Relaxed structures: TaNbW2S8

Shear strain was applied to TaNbW2S8 between [001] and [100]. The strain is the decrease of the right angle between them, in hundredths of a radian. Indices refer to the conventional cell of the ordered crystal (Cmmm). Only the atoms relaxed in the strained cells.

TaNbW2S8 (Cmmm), +1.5% shear strain between [001] and [100], relaxed in LDA (VASP):
{"group": "C2/m", "cell": {"a": 8.298, "b": 8.357, "c": 6.479, "beta": 90.86}, "sites": [["Nb", "2b", 0, 0.5, 0], ["S", "4g", 0, 0.2148, 0], ["S", "4h", 0, 0.1948, 0.5], ["S", "4i", 0.2131, 0.5, 0.7534], ["S", "4i", 0.2132, 0.5, 0.2527], ["Ta", "2d", 0, 0.5, 0.5], ["W", "4i", 0.0008, 0, 0.22]]}

TaNbW2S8 (Cmmm), +3% shear strain between [001] and [100], relaxed in LDA (VASP):
{"group": "C2/m", "cell": {"a": 8.298, "b": 8.357, "c": 6.48, "beta": 91.72}, "sites": [["Nb", "2b", 0, 0.5, 0], ["S", "4g", 0, 0.2149, 0], ["S", "4h", 0, 0.1948, 0.5], ["S", "4i", 0.213, 0.5, 0.7565], ["S", "4i", 0.2132, 0.5, 0.2558], ["Ta", "2d", 0, 0.5, 0.5], ["W", "4i", 0.0016, 0, 0.2199]]}

TaNbW2S8 (Cmmm), +4.5% shear strain between [001] and [100], relaxed in LDA (VASP):
{"group": "C2/m", "cell": {"a": 8.3, "b": 8.357, "c": 6.481, "beta": 92.58}, "sites": [["Nb", "2b", 0, 0.5, 0], ["S", "4g", 0, 0.215, 0], ["S", "4h", 0, 0.1947, 0.5], ["S", "4i", 0.213, 0.5, 0.7595], ["S", "4i", 0.2132, 0.5, 0.2589], ["Ta", "2d", 0, 0.5, 0.5], ["W", "4i", 0.0024, 0, 0.2198]]}
